Tetragonal LiMnSbO4 from first principles

The starting structure is Materials Project mp-755701.

Method
VASP relaxed the atoms and the lattice in PBE+U, with PBE PAW potentials (Li_sv, O, Mn_pv, Sb), a 520 eV cutoff, Gaussian smearing of 0.05 eV, U = 3.9 eV on Mn d and 4×4×3 k-points along the computed cell's own vectors. r2SCAN was run once at that geometry, with no U, from the same starting spins. The spins are collinear and spin–orbit coupling is left out, so no moment has an orbital part. An atom's moment is the part within a sphere round it, so the atoms' moments needn't add up to the cell's. In a test, such moments on V to Ni lay typically 0.2 to 0.4 μB from measured ordered moments. In a test, a search of spin orders like the one below ended with antiparallel spins for three in four known antiferromagnets, and with parallel ones for seven in eight ferromagnets.

Computing times, on virtual CPUs of a shared server
Method | k-points | Work | Runs | Total CPU time
PBE+U (VASP) | 4×4×3 | 1 cell of 28 atoms, relaxed | 6 | 2 h
r2SCAN (VASP) | 4×4×3 | 1 cell of 28 atoms, fixed geometry | 1 | 38 min
A total includes any relaxation, mostly from another method's geometry, and further runs for band edges, spin states, other properties or references, whose cells and meshes can differ.

The PBE+U formation energy is against the pure elements, each relaxed by the same method but with no U on Mn. It includes the fitted corrections of Wang et al. (2021) that the Materials Project uses: −0.687 eV for each O and −1.668 eV for each Mn. In a test on known compounds, such values lay typically 0.05 eV per atom from measured enthalpies, and over 0.18 in one case of ten. It doesn't show whether the crystal is stable against other compounds.

Results
Net spin moment of the 28-atom cell: PBE+U gives 0.00 μB, r2SCAN gives 0.00 μB
Formation energy: PBE+U gives −2.102 eV/atom
Volume: PBE+U gives 12.17 Å³ per atom

In PBE+U the state given has antiparallel spins that cancel, and a gap at the computed k-points. Its spins started with sizes of 5 μB on Mn. The crystal was first relaxed from a start with parallel spins, and two other patterns of signs were then tried at that geometry. The lower lay 13 meV per atom of Mn below the first state, so it was relaxed in its turn and is the one given. The first had parallel spins, with a net moment of 20.00 μB for this cell. An order that wasn't tried may lie lower. The relaxation kept the symmetry of the atoms and their starting spins. Any distortions of under 0.02 Å were then averaged out.

Structure
The crystal is tetragonal (P4322). Its 28-atom cell in extended XYZ format, in Å:
28
Lattice="6.2501 0 0 0 6.2501 0 0 0 8.7228" pbc="T T T"
Li 4.926 0 2.181
Li 1.324 0 6.542
Li 0 1.324 4.361
Li 0 4.926 0
O 4.602 0.199 4.385
O 1.648 0.199 4.337
O 6.051 1.648 2.157
O 0.199 1.648 6.566
O 6.051 4.602 2.205
O 0.199 4.602 6.518
O 4.602 6.051 8.699
O 1.648 6.051 0.024
O 3.246 1.705 2.335
O 3.004 1.705 6.388
O 4.545 3.004 4.207
O 1.705 3.004 4.516
O 4.545 3.246 0.154
O 1.705 3.246 8.569
O 3.004 4.545 6.696
O 3.246 4.545 2.027
Mn 1.539 1.539 1.09
Mn 4.711 4.711 5.452
Mn 4.711 1.539 7.632
Mn 1.539 4.711 3.271
Sb 3.125 1.471 4.361
Sb 4.779 3.125 2.181
Sb 1.471 3.125 6.542
Sb 3.125 4.779 0

Spin moments in μB, in the same order of atoms:
PBE+U: 0.00 0.00 0.00 0.00 0.02 −0.02 0.02 −0.02 −0.02 0.02 −0.02 0.02 0.02 −0.02 0.02 −0.02 −0.02 0.02 0.02 −0.02 4.58 4.58 −4.58 −4.58 0.00 0.00 0.00 0.00
r2SCAN: 0.00 0.00 0.00 0.00 0.04 −0.04 0.04 −0.04 −0.04 0.04 −0.04 0.04 0.03 −0.03 0.03 −0.03 −0.03 0.03 0.03 −0.03 4.49 4.49 −4.49 −4.49 0.00 0.00 0.00 0.00